Trigonal Ni2GaAl2 from first principles

The starting structure is that of Al3Ni2 (P-3m1), with 1/3 of the Al replaced by Ga in one ordered arrangement.

How was it computed?
The geometry is from PBEsol (VASP, 450 eV cutoff) under symmetry constraints. Values from the machine-learned potential SevenNet-0 follow a separate relaxation.

Computing times, on virtual CPUs of a shared server
Method | k-points | One run
PBEsol (VASP) | 10×10×7 | 2.3 min on 1 CPU
SevenNet-0 | n/a | under 1 s on 1 CPU
One run is the wall time to compute the 5-atom cell from scratch, at fixed geometry with those k-points, plus any analysis of its bands, orbitals and charges, which differs between methods.

The density of states is a broadened average over interpolated bands, and can be 20% or more from the value at the Fermi level itself. The properties listed below are for a state with no moment on Ni.

Where are the atoms?
The crystal is trigonal (P3m1). Its primitive cell in fractional coordinates:
a, b, c = 3.996, 3.996, 4.855 Å; α, β, γ = 90°, 90°, 120°
Al 0 0 0.9962
Al 0.6667 0.3333 0.3561
Ni 0.3333 0.6667 0.145
Ni 0.6667 0.3333 0.8583
Ga 0.3333 0.6667 0.6445

What does the calculation predict?
Formation energy (eV/atom): PBEsol gives −0.583, SevenNet-0 gives −0.561
Volume per atom (Å³): PBEsol gives 13.43, SevenNet-0 gives 13.86
Bulk modulus (GPa): PBEsol gives 144, SevenNet-0 gives 132
Density of states at E_F (states/eV per atom): PBEsol gives 0.27
Shear modulus (GPa): PBEsol gives 90, SevenNet-0 gives 39
Highest phonon at Γ (cm⁻¹): PBEsol gives 369, SevenNet-0 gives 307

It has no band gap in PBEsol, and the states at the Fermi level are mainly Ni d.

What is known of its stability?
At 0 K, PBEsol finds no imaginary vibration at the zone centre.